Relaxed structures: FeRh6Pt

In FeRh6Pt, one Fe atom in 4 was replaced by Ni, Os or Au. All runs used one cell of 32 atoms, in which the atoms and the lattice relaxed.

FeRh6Pt (P4/mmm), spin-polarized, relaxed in PBEsol:
{"group": "P4/mmm", "cell": {"a": 5.346, "c": 3.772}, "sites": [["Fe", "1a", 0, 0, 0], ["Pt", "1c", 0.5, 0.5, 0], ["Rh", "2f", 0, 0.5, 0], ["Rh", "4k", 0.2453, 0.2453, 0.5]]}

FeRh6Pt (P4/mmm), spin-polarized, relaxed in r2SCAN:
{"group": "P4/mmm", "cell": {"a": 5.382, "c": 3.809}, "sites": [["Fe", "1a", 0, 0, 0], ["Pt", "1c", 0.5, 0.5, 0], ["Rh", "2f", 0, 0.5, 0], ["Rh", "4k", 0.2464, 0.2464, 0.5]]}

Ni substituting for Fe in FeRh6Pt (P4/mmm), 1 in 4, spin-polarized, relaxed in PBEsol:
{"group": "P4/mmm", "cell": {"a": 7.555, "c": 7.538}, "sites": [["Fe", "1b", 0, 0, 0.5], ["Fe", "1c", 0.5, 0.5, 0], ["Fe", "1d", 0.5, 0.5, 0.5], ["Ni", "1a", 0, 0, 0], ["Pt", "2e", 0, 0.5, 0.5], ["Pt", "2f", 0, 0.5, 0], ["Rh", "4j", 0.2503, 0.2503, 0], ["Rh", "4k", 0.2505, 0.2505, 0.5], ["Rh", "8s", 0, 0.2457, 0.2506], ["Rh", "8t", 0.255, 0.5, 0.25]]}

Os substituting for Fe in FeRh6Pt (P4/mmm), 1 in 4, spin-polarized, relaxed in PBEsol:
{"group": "P4/mmm", "cell": {"a": 7.575, "c": 7.551}, "sites": [["Fe", "1b", 0, 0, 0.5], ["Fe", "1c", 0.5, 0.5, 0], ["Fe", "1d", 0.5, 0.5, 0.5], ["Os", "1a", 0, 0, 0], ["Pt", "2e", 0, 0.5, 0.5], ["Pt", "2f", 0, 0.5, 0], ["Rh", "4j", 0.25, 0.25, 0], ["Rh", "4k", 0.2507, 0.2507, 0.5], ["Rh", "8s", 0, 0.2448, 0.2501], ["Rh", "8t", 0.2542, 0.5, 0.2497]]}

Os substituting for Fe in FeRh6Pt (P4/mmm), 1 in 4, spin-polarized, relaxed in r2SCAN (doubtful):
{"group": "P4/mmm", "cell": {"a": 7.626, "c": 7.61}, "sites": [["Fe", "1b", 0, 0, 0.5], ["Fe", "1c", 0.5, 0.5, 0], ["Fe", "1d", 0.5, 0.5, 0.5], ["Os", "1a", 0, 0, 0], ["Pt", "2e", 0, 0.5, 0.5], ["Pt", "2f", 0, 0.5, 0], ["Rh", "4j", 0.249, 0.249, 0], ["Rh", "4k", 0.251, 0.251, 0.5], ["Rh", "8s", 0, 0.2449, 0.2493], ["Rh", "8t", 0.2529, 0.5, 0.2492]]}

Au substituting for Fe in FeRh6Pt (P4/mmm), 1 in 4, spin-polarized, relaxed in PBEsol:
{"group": "P4/mmm", "cell": {"a": 7.581, "c": 7.591}, "sites": [["Au", "1a", 0, 0, 0], ["Fe", "1b", 0, 0, 0.5], ["Fe", "1c", 0.5, 0.5, 0], ["Fe", "1d", 0.5, 0.5, 0.5], ["Pt", "2e", 0, 0.5, 0.5], ["Pt", "2f", 0, 0.5, 0], ["Rh", "4j", 0.2566, 0.2566, 0], ["Rh", "4k", 0.251, 0.251, 0.5], ["Rh", "8s", 0, 0.2501, 0.2551], ["Rh", "8t", 0.2551, 0.5, 0.2512]]}

Au substituting for Fe in FeRh6Pt (P4/mmm), 1 in 4, spin-polarized, relaxed in r2SCAN (doubtful):
{"group": "P4/mmm", "cell": {"a": 7.633, "c": 7.655}, "sites": [["Au", "1a", 0, 0, 0], ["Fe", "1b", 0, 0, 0.5], ["Fe", "1c", 0.5, 0.5, 0], ["Fe", "1d", 0.5, 0.5, 0.5], ["Pt", "2e", 0, 0.5, 0.5], ["Pt", "2f", 0, 0.5, 0], ["Rh", "4j", 0.2565, 0.2565, 0], ["Rh", "4k", 0.251, 0.251, 0.5], ["Rh", "8s", 0, 0.2507, 0.2546], ["Rh", "8t", 0.2541, 0.5, 0.251]]}
